Trigonal RbVAs2O8 from first principles

The starting structure is that of KSbP2O8 (R-3), with Sb replaced by V, P replaced by As, and K replaced by Rb.

VASP relaxed the atoms and the lattice in PBE+U, with PBE PAW potentials (O, V_pv, As, Rb_sv), a 520 eV cutoff, Gaussian smearing of 0.05 eV, U = 3.25 eV on V d and 5×5×5 k-points along the computed cell's own vectors. r2SCAN was run once at that geometry, with no U, from the same starting spins. The spins are collinear and spin–orbit coupling is left out, so no moment has an orbital part. An atom's moment is the part within a sphere round it, so the atoms' moments needn't add up to the cell's.

Computing times, on virtual CPUs of a shared server
Method | k-points | Work | Runs | Total CPU time
PBE+U (VASP) | 5×5×5 | 1 cell of 12 atoms, relaxed | 7 | 4.8 h
r2SCAN (VASP) | 5×5×5 | 1 cell of 12 atoms, fixed geometry | 1 | 14 min
A total includes any relaxation, mostly from another method's geometry, and further runs for band edges, spin states, other properties or references, whose cells and meshes can differ.

The PBE+U formation energy is against the pure elements, each relaxed by the same method but with no U on V. It includes the fitted corrections of Wang et al. (2021) that the Materials Project uses: −0.687 eV for each O and −1.700 eV for each V. In a test on known compounds, such values lay typically 0.05 eV per atom from measured enthalpies, and over 0.18 in one case of ten. It doesn't show whether the crystal is stable against other compounds.

The crystal is trigonal (R-3). Its 12-atom cell in extended XYZ format, in Å:
12
Lattice="-2.5062 4.3409 0 2.5062 4.3409 0 -2.5062 -1.447 -9.1723" pbc="T T T"
O -2.506 4.341 -5.776
O -1.864 5.834 -8.072
O 0 2.894 -3.397
O -1.534 3.038 -8.072
O -0.972 4.197 -1.101
O -1.615 -0.19 -8.072
O -0.892 7.425 -1.101
O -0.642 1.4 -1.101
V 0 0 0
As -2.506 4.341 -7.441
As 0 2.894 -1.732
Rb -2.506 1.447 -4.586

Spin moments in μB, in the same order of atoms:
PBE+U: 0.00 0.00 0.00 0.00 0.00 0.00 0.00 0.00 0.00 0.00 0.00 0.00
r2SCAN: 0.00 0.00 0.00 0.00 0.00 0.00 0.00 0.00 0.00 0.00 0.00 0.00

Net spin moment of the 12-atom cell: PBE+U gives 0.00 μB, r2SCAN gives 0.01 μB
Formation energy: PBE+U gives −1.924 eV/atom
Volume: PBE+U gives 16.63 Å³ per atom

In PBE+U the state given has no atom with a moment of 0.1 μB or more, and a gap at the computed k-points. Its spins started with sizes of 3 μB on V. The crystal was first relaxed from a start with parallel spins, and two other patterns of signs were then tried at that geometry. Both ended with much the same moments as the first. An order that wasn't tried may lie lower. The relaxation kept the symmetry of the atoms and their starting spins. Any distortions of under 0.02 Å were then averaged out.